Relaxed structures: ReSSe

Hydrostatic pressure was applied to ReSSe. The atoms and the lattice relaxed at each pressure.

ReSSe (P63mc), at 1 GPa, relaxed in PBE+D3(BJ) (VASP):
{"group": "P6_3mc", "cell": {"a": 3.119, "c": 12.496}, "sites": [["Re", "2b", "1/3", "2/3", 0.7417], ["S", "2b", "1/3", "2/3", 0.1191], ["Se", "2b", "1/3", "2/3", 0.3892]]}

ReSSe (P63mc), at 2 GPa, relaxed in PBE+D3(BJ) (VASP):
{"group": "P6_3mc", "cell": {"a": 3.107, "c": 12.39}, "sites": [["Re", "2b", "1/3", "2/3", 0.7418], ["S", "2b", "1/3", "2/3", 0.1176], ["Se", "2b", "1/3", "2/3", 0.3907]]}

ReSSe (P63mc), at 3 GPa, relaxed in PBE+D3(BJ) (VASP):
{"group": "P6_3mc", "cell": {"a": 3.095, "c": 12.307}, "sites": [["Re", "2b", "1/3", "2/3", 0.7418], ["S", "2b", "1/3", "2/3", 0.1163], ["Se", "2b", "1/3", "2/3", 0.3919]]}
